Relaxed structures: CsKRb2Mg4Sb4

In CsKRb2Mg4Sb4, every Sb atom was replaced by P, As or Bi. Each began in the structure of CsKRb2Mg4Sb4, and the atoms and the lattice relaxed within its symmetry.

CsKRb2Mg4Sb4 (I4mm), relaxed in AM05 (VASP):
{"group": "I4mm", "cell": {"a": 6.881, "c": 17.33}, "sites": [["Cs", "2a", 0, 0, 0.5054], ["K", "2a", 0, 0, 0.9876], ["Mg", "8c", 0.2479, 0.2479, 0.3244], ["Rb", "4b", 0, 0.5, 0.1509], ["Sb", "2a", 0, 0, 0.2275], ["Sb", "2a", 0, 0, 0.7329], ["Sb", "4b", 0, 0.5, 0.4192]]}

CsKRb2Mg4Sb4 (I4mm), relaxed in vdW-DF2 (VASP):
{"group": "I4mm", "cell": {"a": 7.045, "c": 17.666}, "sites": [["Cs", "2a", 0, 0, 0.5096], ["K", "2a", 0, 0, 0.9929], ["Mg", "8c", 0.2482, 0.2482, 0.3243], ["Rb", "4b", 0, 0.5, 0.1466], ["Sb", "2a", 0, 0, 0.2267], ["Sb", "2a", 0, 0, 0.7335], ["Sb", "4b", 0, 0.5, 0.419]]}

CsKRb2Mg4Sb4 (I4mm), relaxed in r2SCAN+D3(BJ)-ATM+SOC (our DFT code):
{"group": "I4mm", "cell": {"a": 6.862, "c": 17.131}, "sites": [["Cs", "2a", 0, 0, 0.5096], ["K", "2a", 0, 0, 0.9916], ["Mg", "8c", 0.248, 0.248, 0.3244], ["Rb", "4b", 0, 0.5, 0.147], ["Sb", "2a", 0, 0, 0.2268], ["Sb", "2a", 0, 0, 0.7336], ["Sb", "4b", 0, 0.5, 0.4191]]}

CsKRb2Mg4Sb4 (I4mm), relaxed in HSE06 (our DFT code):
{"group": "I4mm", "cell": {"a": 6.902, "c": 17.346}, "sites": [["Cs", "2a", 0, 0, 0.5071], ["K", "2a", 0, 0, 0.9894], ["Mg", "8c", 0.2481, 0.2481, 0.3244], ["Rb", "4b", 0, 0.5, 0.1493], ["Sb", "2a", 0, 0, 0.2283], ["Sb", "2a", 0, 0, 0.7339], ["Sb", "4b", 0, 0.5, 0.4182]]}

CsKRb2Mg4Sb4 (I4mm), relaxed in LDA (SIESTA):
{"group": "I4mm", "cell": {"a": 6.747, "c": 16.817}, "sites": [["Cs", "2a", 0, 0, 0.5076], ["K", "2a", 0, 0, 0.992], ["Mg", "8c", 0.2479, 0.2479, 0.3245], ["Rb", "4b", 0, 0.5, 0.1475], ["Sb", "2a", 0, 0, 0.2236], ["Sb", "2a", 0, 0, 0.7301], ["Sb", "4b", 0, 0.5, 0.4225]]}

CsKRb2Mg4P4 (I4mm), relaxed in PBEsol (our DFT code):
{"group": "I4mm", "cell": {"a": 6.311, "c": 15.881}, "sites": [["Cs", "2a", 0, 0, 0.5095], ["K", "2a", 0, 0, 0.9931], ["Mg", "8c", 0.2489, 0.2489, 0.3243], ["P", "2a", 0, 0, 0.2341], ["P", "2a", 0, 0, 0.739], ["P", "4b", 0, 0.5, 0.4128], ["Rb", "4b", 0, 0.5, 0.1463]]}

CsKRb2Mg4P4 (I4mm), relaxed in AM05 (VASP):
{"group": "I4mm", "cell": {"a": 6.328, "c": 16.177}, "sites": [["Cs", "2a", 0, 0, 0.5075], ["K", "2a", 0, 0, 0.9894], ["Mg", "8c", 0.2488, 0.2488, 0.3243], ["P", "2a", 0, 0, 0.2361], ["P", "2a", 0, 0, 0.7402], ["P", "4b", 0, 0.5, 0.4111], ["Rb", "4b", 0, 0.5, 0.1492]]}

CsKRb2Mg4P4 (I4mm), relaxed in vdW-DF2 (VASP):
{"group": "I4mm", "cell": {"a": 6.427, "c": 16.507}, "sites": [["Cs", "2a", 0, 0, 0.5117], ["K", "2a", 0, 0, 0.992], ["Mg", "8c", 0.2491, 0.2491, 0.3243], ["P", "2a", 0, 0, 0.2368], ["P", "2a", 0, 0, 0.7421], ["P", "4b", 0, 0.5, 0.4097], ["Rb", "4b", 0, 0.5, 0.146]]}

CsKRb2Mg4P4 (I4mm), relaxed in r2SCAN+D3(BJ)-ATM+SOC (our DFT code):
{"group": "I4mm", "cell": {"a": 6.318, "c": 15.903}, "sites": [["Cs", "2a", 0, 0, 0.5121], ["K", "2a", 0, 0, 0.9941], ["Mg", "8c", 0.2489, 0.2489, 0.3243], ["P", "2a", 0, 0, 0.2348], ["P", "2a", 0, 0, 0.7406], ["P", "4b", 0, 0.5, 0.4116], ["Rb", "4b", 0, 0.5, 0.1446]]}

CsKRb2Mg4P4 (I4mm), relaxed in HSE06 (our DFT code):
{"group": "I4mm", "cell": {"a": 6.345, "c": 16.178}, "sites": [["Cs", "2a", 0, 0, 0.509], ["K", "2a", 0, 0, 0.9905], ["Mg", "8c", 0.2489, 0.2489, 0.3243], ["P", "2a", 0, 0, 0.2366], ["P", "2a", 0, 0, 0.7411], ["P", "4b", 0, 0.5, 0.4105], ["Rb", "4b", 0, 0.5, 0.1479]]}

CsKRb2Mg4As4 (I4mm), relaxed in PBEsol (our DFT code):
{"group": "I4mm", "cell": {"a": 6.466, "c": 16.242}, "sites": [["As", "2a", 0, 0, 0.2312], ["As", "2a", 0, 0, 0.7363], ["As", "4b", 0, 0.5, 0.4156], ["Cs", "2a", 0, 0, 0.5087], ["K", "2a", 0, 0, 0.9924], ["Mg", "8c", 0.2487, 0.2487, 0.3244], ["Rb", "4b", 0, 0.5, 0.147]]}

CsKRb2Mg4As4 (I4mm), relaxed in AM05 (VASP):
{"group": "I4mm", "cell": {"a": 6.49, "c": 16.526}, "sites": [["As", "2a", 0, 0, 0.233], ["As", "2a", 0, 0, 0.7375], ["As", "4b", 0, 0.5, 0.4141], ["Cs", "2a", 0, 0, 0.5069], ["K", "2a", 0, 0, 0.9889], ["Mg", "8c", 0.2486, 0.2486, 0.3244], ["Rb", "4b", 0, 0.5, 0.1497]]}

CsKRb2Mg4As4 (I4mm), relaxed in vdW-DF2 (VASP):
{"group": "I4mm", "cell": {"a": 6.63, "c": 16.88}, "sites": [["As", "2a", 0, 0, 0.2328], ["As", "2a", 0, 0, 0.7386], ["As", "4b", 0, 0.5, 0.4135], ["Cs", "2a", 0, 0, 0.5113], ["K", "2a", 0, 0, 0.9924], ["Mg", "8c", 0.2489, 0.2489, 0.3243], ["Rb", "4b", 0, 0.5, 0.1459]]}

CsKRb2Mg4As4 (I4mm), relaxed in r2SCAN+D3(BJ)-ATM+SOC (our DFT code):
{"group": "I4mm", "cell": {"a": 6.468, "c": 16.237}, "sites": [["As", "2a", 0, 0, 0.232], ["As", "2a", 0, 0, 0.7381], ["As", "4b", 0, 0.5, 0.4143], ["Cs", "2a", 0, 0, 0.5116], ["K", "2a", 0, 0, 0.9935], ["Mg", "8c", 0.2487, 0.2487, 0.3244], ["Rb", "4b", 0, 0.5, 0.1451]]}

CsKRb2Mg4As4 (I4mm), relaxed in HSE06 (our DFT code):
{"group": "I4mm", "cell": {"a": 6.509, "c": 16.522}, "sites": [["As", "2a", 0, 0, 0.2336], ["As", "2a", 0, 0, 0.7384], ["As", "4b", 0, 0.5, 0.4133], ["Cs", "2a", 0, 0, 0.5086], ["K", "2a", 0, 0, 0.9902], ["Mg", "8c", 0.2487, 0.2487, 0.3244], ["Rb", "4b", 0, 0.5, 0.1482]]}

CsKRb2Mg4Bi4 (I4mm), relaxed in PBEsol (our DFT code):
{"group": "I4mm", "cell": {"a": 6.975, "c": 17.405}, "sites": [["Bi", "2a", 0, 0, 0.2238], ["Bi", "2a", 0, 0, 0.7297], ["Bi", "4b", 0, 0.5, 0.4225], ["Cs", "2a", 0, 0, 0.5054], ["K", "2a", 0, 0, 0.9891], ["Mg", "8c", 0.2478, 0.2478, 0.3244], ["Rb", "4b", 0, 0.5, 0.1503]]}

CsKRb2Mg4Bi4 (I4mm), relaxed in AM05 (VASP):
{"group": "I4mm", "cell": {"a": 7.017, "c": 17.686}, "sites": [["Bi", "2a", 0, 0, 0.2251], ["Bi", "2a", 0, 0, 0.7306], ["Bi", "4b", 0, 0.5, 0.4215], ["Cs", "2a", 0, 0, 0.5039], ["K", "2a", 0, 0, 0.9854], ["Mg", "8c", 0.2476, 0.2476, 0.3245], ["Rb", "4b", 0, 0.5, 0.1527]]}

CsKRb2Mg4Bi4 (I4mm), relaxed in vdW-DF2 (VASP):
{"group": "I4mm", "cell": {"a": 7.193, "c": 17.977}, "sites": [["Bi", "2a", 0, 0, 0.2244], ["Bi", "2a", 0, 0, 0.7314], ["Bi", "4b", 0, 0.5, 0.4212], ["Cs", "2a", 0, 0, 0.5083], ["K", "2a", 0, 0, 0.9919], ["Mg", "8c", 0.2479, 0.2479, 0.3243], ["Rb", "4b", 0, 0.5, 0.1478]]}

CsKRb2Mg4Bi4 (I4mm), relaxed in r2SCAN+D3(BJ)-ATM+SOC (our DFT code):
{"group": "I4mm", "cell": {"a": 6.978, "c": 17.449}, "sites": [["Bi", "2a", 0, 0, 0.2243], ["Bi", "2a", 0, 0, 0.7312], ["Bi", "4b", 0, 0.5, 0.4215], ["Cs", "2a", 0, 0, 0.5082], ["K", "2a", 0, 0, 0.9901], ["Mg", "8c", 0.2478, 0.2478, 0.3244], ["Rb", "4b", 0, 0.5, 0.1484]]}

CsKRb2Mg4Bi4 (I4mm), relaxed in HSE06 (our DFT code):
{"group": "I4mm", "cell": {"a": 7.026, "c": 17.674}, "sites": [["Bi", "2a", 0, 0, 0.2261], ["Bi", "2a", 0, 0, 0.7318], ["Bi", "4b", 0, 0.5, 0.4203], ["Cs", "2a", 0, 0, 0.5057], ["K", "2a", 0, 0, 0.9876], ["Mg", "8c", 0.2478, 0.2478, 0.3244], ["Rb", "4b", 0, 0.5, 0.1508]]}

CsKRb2Mg4Bi4 (I4mm), relaxed in LDA (SIESTA):
{"group": "I4mm", "cell": {"a": 6.87, "c": 17.097}, "sites": [["Bi", "2a", 0, 0, 0.2211], ["Bi", "2a", 0, 0, 0.7278], ["Bi", "4b", 0, 0.5, 0.4248], ["Cs", "2a", 0, 0, 0.5064], ["K", "2a", 0, 0, 0.9907], ["Mg", "8c", 0.2476, 0.2476, 0.3245], ["Rb", "4b", 0, 0.5, 0.1489]]}

CsKRb2Mg4Bi4 (I4mm), held on the lattice of CsKRb2Mg4Sb4, relaxed in r2SCAN (our DFT code):
{"group": "I4mm", "cell": {"a": 6.908, "c": 17.307}, "sites": [["Bi", "2a", 0, 0, 0.2229], ["Bi", "2a", 0, 0, 0.7303], ["Bi", "4b", 0, 0.5, 0.4226], ["Cs", "2a", 0, 0, 0.5093], ["K", "2a", 0, 0, 0.9919], ["Mg", "8c", 0.2478, 0.2478, 0.3244], ["Rb", "4b", 0, 0.5, 0.1471]]}

CsKRb2Mg4Bi4 (I4mm), held on the lattice of CsKRb2Mg4Sb4, relaxed in PBEsol (our DFT code):
{"group": "I4mm", "cell": {"a": 6.847, "c": 17.087}, "sites": [["Bi", "2a", 0, 0, 0.2209], ["Bi", "2a", 0, 0, 0.7279], ["Bi", "4b", 0, 0.5, 0.4248], ["Cs", "2a", 0, 0, 0.5075], ["K", "2a", 0, 0, 0.9926], ["Mg", "8c", 0.2476, 0.2476, 0.3244], ["Rb", "4b", 0, 0.5, 0.1476]]}

CsKRb2Mg4Bi4 (I4mm), held on the lattice of CsKRb2Mg4Sb4, relaxed in AM05 (VASP):
{"group": "I4mm", "cell": {"a": 6.881, "c": 17.333}, "sites": [["Bi", "2a", 0, 0, 0.2218], ["Bi", "2a", 0, 0, 0.7284], ["Bi", "4b", 0, 0.5, 0.4241], ["Cs", "2a", 0, 0, 0.5065], ["K", "2a", 0, 0, 0.99], ["Mg", "8c", 0.2475, 0.2475, 0.3244], ["Rb", "4b", 0, 0.5, 0.1493]]}

CsKRb2Mg4Bi4 (I4mm), held on the lattice of CsKRb2Mg4Sb4, relaxed in vdW-DF2 (VASP):
{"group": "I4mm", "cell": {"a": 7.045, "c": 17.666}, "sites": [["Bi", "2a", 0, 0, 0.2218], ["Bi", "2a", 0, 0, 0.7299], ["Bi", "4b", 0, 0.5, 0.4232], ["Cs", "2a", 0, 0, 0.51], ["K", "2a", 0, 0, 0.9947], ["Mg", "8c", 0.2477, 0.2477, 0.3243], ["Rb", "4b", 0, 0.5, 0.1456]]}

CsKRb2Mg4Bi4 (I4mm), held on the lattice of CsKRb2Mg4Sb4, relaxed in r2SCAN+D3(BJ)-ATM+SOC (our DFT code):
{"group": "I4mm", "cell": {"a": 6.862, "c": 17.13}, "sites": [["Bi", "2a", 0, 0, 0.2216], ["Bi", "2a", 0, 0, 0.7298], ["Bi", "4b", 0, 0.5, 0.4235], ["Cs", "2a", 0, 0, 0.5099], ["K", "2a", 0, 0, 0.9932], ["Mg", "8c", 0.2476, 0.2476, 0.3244], ["Rb", "4b", 0, 0.5, 0.1462]]}

CsKRb2Mg4Bi4 (I4mm), held on the lattice of CsKRb2Mg4Sb4, relaxed in HSE06 (our DFT code):
{"group": "I4mm", "cell": {"a": 6.902, "c": 17.351}, "sites": [["Bi", "2a", 0, 0, 0.2233], ["Bi", "2a", 0, 0, 0.7299], ["Bi", "4b", 0, 0.5, 0.4226], ["Cs", "2a", 0, 0, 0.5078], ["K", "2a", 0, 0, 0.9916], ["Mg", "8c", 0.2478, 0.2478, 0.3244], ["Rb", "4b", 0, 0.5, 0.1479]]}
